Computed properties of In2AuSn2 (P3m1)

In2AuSn2 was modelled from Pd2AuSn2 (P3m1) by replacing Pd by In.

Method
Structure relaxed by r2SCAN in our DFT code. Relaxed separately: PBEsol (our DFT code).

Computing times, on virtual CPUs of a shared Intel Xeon server
Method | k-points | One run
r2SCAN (our DFT code) | 10×10×7 | 2.2 min on 1 CPU
PBEsol (our DFT code) | 10×10×7 | 80 s on 1 CPU
r2SCAN+SOC (our DFT code) | 10×10×7 | 2.9 min on 2 CPUs
HSE06 (our DFT code) | 8×8×6 | 1.9 min on 6 CPUs
One run is the wall time to compute the 5-atom cell from scratch, at fixed geometry with those k-points, plus any analysis of its bands, orbitals and charges, which differs between methods.

An atom moved by 2.0 Å as the cell relaxed, so its bonds may not be those that it was built with. The cell's proportions changed by 38% as it relaxed. The plasma energy is the unscreened one, from the bands' slopes on the Fermi surface, which was sampled on a fine grid of its own, and not on the k-mesh. It is not the plasmon's energy, which is shifted by transitions between bands. Among metals that have been measured, Drude fits to optical data mostly come within 10% of such values for simple and noble metals. They are up to about 40% lower for transition metals and their compounds, and lower still for strongly correlated ones. The mean over directions is a root mean square. Spin-orbit coupling can matter with Au: in tests on metals with 5d elements, it lowered the plasma energy by 5% typically and 17% at most. The resistivity is only the part that phonons cause in a perfect, ordered crystal, by the Boltzmann equation with harmonic phonons and no thermal expansion. In tests, half of 74 compounds measured 1.1 to 2 times r2SCAN's value, or 1.2 to 2.1 times PBEsol's, in part from their defects. A quarter measured more, carbides often several times as much, and a few about a third less than was computed. Spin-orbit coupling is left out, and can matter with Au: in tests with Ta, W, Re, Ir and Pt, leaving it out put the resistivity 4 to 36% low. The mean over directions is the inverse of the mean conductivity, and is near a polycrystal's value.

Structure
The crystal is trigonal, P3m1 (No. 156), with a = 4.443 Å, c = 7.667 Å. Its sites are In 1a (0, 0, 0.735), 1b (1/3, 2/3, 0.501); Sn 1b (1/3, 2/3, 0.929), 1c (2/3, 1/3, 0.187); Au 1a (0, 0, 0.358).

Stability
At 0 K, r2SCAN finds no imaginary vibration in a supercell of 160 atoms.

Properties
Method | Formation energy (eV/atom) | Volume per atom (Å³) | Resistivity from phonons at 300 K (mean over directions), in μΩ cm | Drude plasma energy (mean over directions), in eV
r2SCAN | −0.046 | 26.21 | 19.7 | 6.97
PBEsol | −0.070 | 25.58 | 18.1 | 6.97

It has no band gap in r2SCAN, and the states at the Fermi level are mainly Sn p and In p. It has none in HSE06 either. r2SCAN-L in the program VASP has no result, as it failed a test of convergence.